Relaxed structures: Ga13Ge2

In Ga13Ge2, one Ga atom in 26 (next to 2 Ge) was replaced by N or Cl. All runs used one cell of 30 atoms, in which the atoms and the lattice relaxed.

N substituting for Ga (next to 2 Ge) in Ga13Ge2 (R-3m), 1 in 26, relaxed in r2SCAN:
{"group": "R-3m", "cell": {"a": 8.278, "c": 34.984}, "sites": [["Ga", "3b", 0, 0, 0.5], ["Ga", "18h", 0.0001, 0.5, 0.5972], ["Ga", "18h", 0.0023, 0.5011, 0.9046], ["Ga", "18h", 0.105, 0.21, 0.31], ["Ga", "18h", 0.1068, 0.2136, 0.8087], ["Ge", "6c", 0, 0, 0.0503], ["Ge", "6c", 0, 0, 0.4314], ["N", "3a", 0, 0, 0]]}

N substituting for Ga (next to 2 Ge) in Ga13Ge2 (R-3m), 1 in 26, relaxed in PBE:
{"group": "R-3m", "cell": {"a": 8.429, "c": 35.537}, "sites": [["Ga", "3a", 0, 0, 0], ["Ga", "18h", 0.0005, 0.5002, 0.0972], ["Ga", "18h", 0.0022, 0.5011, 0.4046], ["Ga", "18h", 0.1046, 0.2093, 0.8101], ["Ga", "18h", 0.1065, 0.2131, 0.3088], ["Ge", "6c", 0, 0, 0.0691], ["Ge", "6c", 0, 0, 0.4501], ["N", "3b", 0, 0, 0.5]]}

Cl substituting for Ga (next to 2 Ge) in Ga13Ge2 (R-3m), 1 in 26, relaxed in r2SCAN:
{"group": "R-3m", "cell": {"a": 8.291, "c": 35.388}, "sites": [["Cl", "3b", 0, 0, 0.5], ["Ga", "3a", 0, 0, 0], ["Ga", "18h", 0.0026, 0.5013, 0.4032], ["Ga", "18h", 0.0043, 0.5021, 0.9044], ["Ga", "18h", 0.1065, 0.213, 0.8088], ["Ga", "18h", 0.1066, 0.2131, 0.3093], ["Ge", "6c", 0, 0, 0.0679], ["Ge", "6c", 0, 0, 0.4324]]}

Cl substituting for Ga (next to 2 Ge) in Ga13Ge2 (R-3m), 1 in 26, relaxed in PBE:
{"group": "R-3m", "cell": {"a": 8.434, "c": 35.973}, "sites": [["Cl", "3b", 0, 0, 0.5], ["Ga", "3a", 0, 0, 0], ["Ga", "18h", 0.0026, 0.5013, 0.4031], ["Ga", "18h", 0.0043, 0.5022, 0.9042], ["Ga", "18h", 0.1063, 0.2127, 0.8088], ["Ga", "18h", 0.1065, 0.213, 0.3093], ["Ge", "6c", 0, 0, 0.0682], ["Ge", "6c", 0, 0, 0.4325]]}
